Relaxed structures: Pt2In3

In Pt2In3, one Pt atom in 12 was replaced by Sc or Rh. All runs used one cell of 30 atoms, in which the atoms and the lattice relaxed.

Sc substituting for Pt in Pt2In3 (P-3m1), 1 in 12, relaxed in r2SCAN (VASP):
{"group": "P31m", "cell": {"a": 8.0, "c": 11.178}, "sites": [["In", "1a", 0, 0, 0.3185], ["In", "1a", 0, 0, 0.8035], ["In", "2b", "1/3", "2/3", 0.3325], ["In", "2b", "1/3", "2/3", 0.8293], ["In", "3c", 0, 0.3394, 0.6772], ["In", "3c", 0, 0.3425, 0.1803], ["In", "3c", 0, 0.643, 0.9863], ["In", "3c", 0, 0.6683, 0.501], ["Pt", "1a", 0, 0, 0.5673], ["Pt", "2b", "1/3", "2/3", 0.0899], ["Pt", "2b", "1/3", "2/3", 0.5861], ["Pt", "3c", 0, 0.3094, 0.9245], ["Pt", "3c", 0, 0.3387, 0.4243], ["Sc", "1a", 0, 0, 0.0542]]}

Sc substituting for Pt in Pt2In3 (P-3m1), 1 in 12, relaxed in PBEsol (VASP):
{"group": "P31m", "cell": {"a": 7.953, "c": 11.091}, "sites": [["In", "1a", 0, 0, 0.3181], ["In", "1a", 0, 0, 0.8041], ["In", "2b", "1/3", "2/3", 0.331], ["In", "2b", "1/3", "2/3", 0.8285], ["In", "3c", 0, 0.3392, 0.6779], ["In", "3c", 0, 0.3416, 0.1807], ["In", "3c", 0, 0.6441, 0.9873], ["In", "3c", 0, 0.6683, 0.501], ["Pt", "1a", 0, 0, 0.5667], ["Pt", "2b", "1/3", "2/3", 0.0872], ["Pt", "2b", "1/3", "2/3", 0.5839], ["Pt", "3c", 0, 0.3099, 0.9258], ["Pt", "3c", 0, 0.3385, 0.4257], ["Sc", "1a", 0, 0, 0.0548]]}

Rh substituting for Pt in Pt2In3 (P-3m1), 1 in 12, relaxed in r2SCAN (VASP):
{"group": "P31m", "cell": {"a": 7.902, "c": 11.152}, "sites": [["In", "1a", 0, 0, 0.3212], ["In", "1a", 0, 0, 0.8271], ["In", "2b", "1/3", "2/3", 0.3251], ["In", "2b", "1/3", "2/3", 0.8267], ["In", "3c", 0, 0.3262, 0.1734], ["In", "3c", 0, 0.3335, 0.6747], ["In", "3c", 0, 0.6674, 0.4995], ["In", "3c", 0, 0.6686, 0.0031], ["Pt", "1a", 0, 0, 0.5818], ["Pt", "2b", "1/3", "2/3", 0.083], ["Pt", "2b", "1/3", "2/3", 0.582], ["Pt", "3c", 0, 0.3342, 0.4185], ["Pt", "3c", 0, 0.3357, 0.9182], ["Rh", "1a", 0, 0, 0.075]]}

Rh substituting for Pt in Pt2In3 (P-3m1), 1 in 12, relaxed in PBEsol (VASP):
{"group": "P31m", "cell": {"a": 7.859, "c": 11.075}, "sites": [["In", "1a", 0, 0, 0.3209], ["In", "1a", 0, 0, 0.8266], ["In", "2b", "1/3", "2/3", 0.3244], ["In", "2b", "1/3", "2/3", 0.8259], ["In", "3c", 0, 0.3264, 0.174], ["In", "3c", 0, 0.3335, 0.6753], ["In", "3c", 0, 0.6672, 0.4995], ["In", "3c", 0, 0.669, 0.003], ["Pt", "1a", 0, 0, 0.5802], ["Pt", "2b", "1/3", "2/3", 0.0813], ["Pt", "2b", "1/3", "2/3", 0.5805], ["Pt", "3c", 0, 0.3341, 0.4198], ["Pt", "3c", 0, 0.336, 0.9196], ["Rh", "1a", 0, 0, 0.0744]]}
